Ca2CuSi (Amm2)

Ca2CuSi was built from Ca2IrSi (Amm2) by replacing Ir by Cu.

Our DFT code relaxed the cell in r2SCAN, with our DFT code's soft PAW datasets, plane waves to 500 eV, Gaussian smearing of 0.1 eV. A copy was also relaxed with PBEsol (our DFT code).

Computing times, on virtual CPUs of a shared AMD EPYC server
Method | k-points | One run
r2SCAN (our DFT code) | 9×9×9 | 64 s on 1 CPU
PBEsol (our DFT code) | 9×9×9 | 37 s on 1 CPU
LAK (VASP) | 9×9×9 | not given
OFR2 (VASP) | 9×9×9 | not given
HSE06 (our DFT code) | 7×7×7 | 92 s on 2 CPUs
One run is the wall time to compute the 4-atom cell from scratch, at fixed geometry with those k-points, plus any analysis of its bands, orbitals and charges, which differs between methods.

The plasma energy is the unscreened one, from the bands' slopes on the Fermi surface, which was sampled on a fine grid of its own, and not on the k-mesh. It is not the plasmon's energy, which is shifted by transitions between bands. Among metals that have been measured, Drude fits to optical data mostly come within 10% of such values for simple and noble metals. They are up to about 40% lower for transition metals and their compounds, and lower still for strongly correlated ones. The mean over directions is a root mean square. The resistivity is only the part that phonons cause in a perfect, ordered crystal, by the Boltzmann equation with harmonic phonons and no thermal expansion. In tests, half of 74 compounds measured 1.1 to 2 times r2SCAN's value, or 1.2 to 2.1 times PBEsol's, in part from their defects. A quarter measured more, carbides often several times as much, and a few about a third less than was computed. The mean over directions is the inverse of the mean conductivity, and is near a polycrystal's value.

{"space_group": "Amm2 (No. 38)", "abc_angstrom": [4.274, 4.567, 9.893], "angles": [90, 90, 90], "sites": [["Si", "2b", 0.5, 0, 0.4008], ["Ca", "2a", 0, 0, 0.9988], ["Ca", "2b", 0.5, 0, 0.7088], ["Cu", "2a", 0, 0, 0.3096]]}

At 0 K, r2SCAN finds no imaginary vibration in a supercell of 108 atoms.

Property | r2SCAN | PBEsol
Formation energy (eV/atom) | −0.362 | −0.335
Volume per atom (Å³) | 24.14 | 23.45
Resistivity from phonons at 300 K (mean over directions), in μΩ cm | 28.8 | 26.7
Drude plasma energy (mean over directions), in eV | 3.23 | 3.22

It has no band gap in r2SCAN. It has none in HSE06 either.